Relaxed structures: SrAgO2

Films of SrAgO2 with (110) faces were cut to different thicknesses. Each has the bulk's composition, and bare surfaces. Indices refer to the conventional cell of the ordered crystal (C2/m). The in-plane lattice was held at the bulk's, and all atoms relaxed.

SrAgO2 (C2/m), relaxed in r2SCAN+rVV10:
{"group": "C2/m", "cell": {"a": 7.205, "b": 9.47, "c": 3.559, "beta": 90.7}, "sites": [["Ag", "2a", 0, 0, 0], ["Ag", "2b", 0, 0.5, 0], ["O", "4g", 0, 0.2177, 0], ["O", "4i", 0.2486, 0, 0.2853], ["Sr", "4f", 0.25, 0.25, 0.5]]}

The (110) surface of SrAgO2 (C2/m), 8.6 Å film, relaxed in r2SCAN:
12
Lattice="3.5869 -0.0026 0 -0.0426 5.9732 0 0 0 21.1966" pbc="T T F"
O -0.037 5.645 6.799
Sr 1.764 4.367 7.606
Ag 3.502 1.235 7.98
O 0.007 3.051 8.94
O 1.961 0.13 9.47
Sr 1.849 2.41 10.598
Ag 0.034 5.398 10.598
O 1.738 4.691 11.726
O 0.104 1.772 12.257
Ag 0.196 3.586 13.217
Sr 1.935 0.454 13.59
O 0.106 5.152 14.397

The (110) surface of SrAgO2 (C2/m), 8.6 Å film, relaxed in PBEsol:
12
Lattice="3.5664 -0.0002 0 -0.0384 5.9333 0 0 0 21.1966" pbc="T T F"
O 0.027 5.659 6.819
Sr 1.813 4.413 7.647
Ag 0.041 1.338 7.919
O 0.043 3.079 8.948
O 1.872 0.112 9.551
Sr 1.84 2.396 10.598
Ag 0.038 5.362 10.598
O 1.809 4.68 11.645
O 0.071 1.713 12.248
Ag 0.073 3.454 13.278
Sr 1.868 0.378 13.55
O 0.049 5.066 14.378

The (110) surface of SrAgO2 (C2/m), 8.6 Å film, relaxed in r2SCAN+rVV10:
12
Lattice="3.5589 -0.0019 0 -0.0412 5.9497 0 0 0 21.1966" pbc="T T F"
O -0.022 5.646 6.799
Sr 1.764 4.358 7.611
Ag 3.506 1.262 7.972
O 0.016 3.064 8.952
O 1.917 0.123 9.484
Sr 1.835 2.401 10.598
Ag 0.035 5.377 10.598
O 1.753 4.679 11.712
O 0.096 1.741 12.244
Ag 0.165 3.54 13.224
Sr 1.907 0.444 13.585
O 0.092 5.109 14.398

The (110) surface of SrAgO2 (C2/m), 14.3 Å film, relaxed in r2SCAN:
20
Lattice="3.5869 -0.0026 0 -0.0426 5.9732 0 0 0 26.9078" pbc="T T F"
O 0.042 5.718 6.741
Sr 1.838 4.451 7.587
Ag -0.005 1.293 7.935
O 0.04 3.096 8.918
O 2.155 0.283 9.294
Sr 1.843 2.424 10.589
Ag 3.503 5.336 10.589
O 1.065 4.305 12.023
O 0.072 1.571 12.209
Sr 1.889 0.228 13.454
Ag 0.074 3.216 13.454
O 0.077 4.861 14.699
O 2.671 2.124 14.884
Ag 0.233 1.093 16.319
Sr 1.893 4.005 16.319
O 1.623 0.173 17.614
O 0.109 3.336 17.99
Ag 0.154 5.139 18.972
Sr 1.897 1.978 19.321
O 0.107 0.713 20.167

The (110) surface of SrAgO2 (C2/m), 14.3 Å film, relaxed in PBEsol:
20
Lattice="3.5664 -0.0002 0 -0.0384 5.9333 0 0 0 26.9078" pbc="T T F"
O -0.012 5.622 6.792
Sr 1.779 4.371 7.636
Ag 3.487 1.223 7.989
O 0.001 3.023 8.951
O 2.128 0.181 9.391
Sr 1.801 2.349 10.598
Ag 3.498 5.238 10.637
O 1.111 4.255 12.031
O 0.06 1.548 12.224
Sr 1.878 0.228 13.454
Ag 0.076 3.194 13.454
O 0.092 4.841 14.684
O 2.608 2.134 14.877
Ag 0.22 1.151 16.271
Sr 1.917 4.039 16.31
O 1.629 0.274 17.516
O 0.151 3.365 17.957
Ag 0.231 5.165 18.918
Sr 1.939 2.018 19.272
O 0.164 0.767 20.116

The (110) surface of SrAgO2 (C2/m), 14.3 Å film, relaxed in r2SCAN+rVV10:
20
Lattice="3.5589 -0.0019 0 -0.0412 5.9497 0 0 0 26.9078" pbc="T T F"
O 0.035 5.706 6.761
Sr 1.817 4.423 7.601
Ag -0.006 1.293 7.967
O 0.038 3.098 8.948
O 2.096 0.273 9.314
Sr 1.832 2.414 10.603
Ag 3.472 5.317 10.592
O 1.067 4.291 12.026
O 0.072 1.558 12.21
Sr 1.874 0.227 13.454
Ag 0.074 3.203 13.454
O 0.077 4.848 14.698
O 2.64 2.113 14.881
Ag 0.236 1.087 16.316
Sr 1.876 3.99 16.305
O 1.653 0.181 17.593
O 0.11 3.308 17.96
Ag 0.155 5.113 18.941
Sr 1.891 1.981 19.306
O 0.114 0.7 20.147

The (110) surface of SrAgO2 (C2/m), 20.0 Å film, relaxed in r2SCAN:
28
Lattice="3.5869 -0.0026 0 -0.0426 5.9732 0 0 0 32.6189" pbc="T T F"
O 0.035 5.706 6.716
Sr 1.831 4.438 7.563
Ag 3.575 1.278 7.909
O 0.029 3.082 8.895
O 2.152 0.273 9.265
Sr 1.831 2.411 10.566
Ag 3.486 5.318 10.567
O 1.052 4.293 12.003
O 0.059 1.559 12.189
Sr 1.872 0.222 13.428
Ag 0.065 3.205 13.435
O 0.067 4.848 14.678
O 2.654 2.12 14.867
Ag 0.114 1.033 16.309
Sr 1.886 4.018 16.309
O 1.119 5.916 17.752
O 0.119 3.191 17.941
Sr 1.943 1.842 19.191
Ag 0.121 4.834 19.184
O 0.17 0.507 20.43
O 2.72 3.743 20.616
Ag 0.287 2.718 22.052
Sr 1.942 5.626 22.053
O 1.663 1.79 23.354
O 0.157 4.957 23.724
Ag 0.24 0.785 24.71
Sr 1.942 3.598 25.056
O 0.151 2.334 25.903

The (110) surface of SrAgO2 (C2/m), 20.0 Å film, relaxed in PBEsol:
28
Lattice="3.5664 -0.0002 0 -0.0384 5.9333 0 0 0 32.6189" pbc="T T F"
O 0.014 5.669 6.776
Sr 1.804 4.419 7.629
Ag 3.523 1.273 7.967
O 0.013 3.062 8.945
O 2.162 0.246 9.349
Sr 1.806 2.382 10.595
Ag 3.469 5.267 10.633
O 1.064 4.268 12.032
O 0.055 1.549 12.217
Sr 1.858 0.23 13.453
Ag 0.071 3.187 13.456
O 0.07 4.824 14.694
O 2.651 2.105 14.886
Ag 0.114 1.026 16.309
Sr 1.878 3.993 16.309
O 1.105 5.88 17.733
O 0.12 3.161 17.925
Sr 1.937 1.822 19.166
Ag 0.12 4.799 19.163
O 0.174 0.503 20.402
O 2.692 3.718 20.587
Ag 0.288 2.719 21.986
Sr 1.95 5.604 22.024
O 1.632 1.806 23.27
O 0.177 4.924 23.674
Ag 0.272 0.779 24.652
Sr 1.953 3.566 24.99
O 0.176 2.317 25.843

The (110) surface of SrAgO2 (C2/m), 20.0 Å film, relaxed in r2SCAN+rVV10:
28
Lattice="3.5589 -0.0019 0 -0.0412 5.9497 0 0 0 32.6189" pbc="T T F"
O 0.038 5.708 6.747
Sr 1.82 4.425 7.59
Ag 0.002 1.296 7.949
O 0.036 3.097 8.937
O 2.101 0.284 9.289
Sr 1.827 2.415 10.594
Ag 3.456 5.314 10.58
O 1.047 4.286 12.018
O 0.064 1.552 12.2
Sr 1.861 0.223 13.437
Ag 0.066 3.196 13.446
O 0.068 4.838 14.69
O 2.623 2.114 14.871
Ag 0.114 1.029 16.309
Sr 1.872 4.003 16.309
O 1.122 5.892 17.747
O 0.118 3.17 17.929
Sr 1.925 1.833 19.182
Ag 0.12 4.811 19.173
O 0.163 0.506 20.418
O 2.698 3.719 20.601
Ag 0.289 2.691 22.039
Sr 1.918 5.591 22.025
O 1.685 1.772 23.33
O 0.149 4.911 23.682
Ag 0.225 0.762 24.669
Sr 1.925 3.581 25.029
O 0.148 2.3 25.872
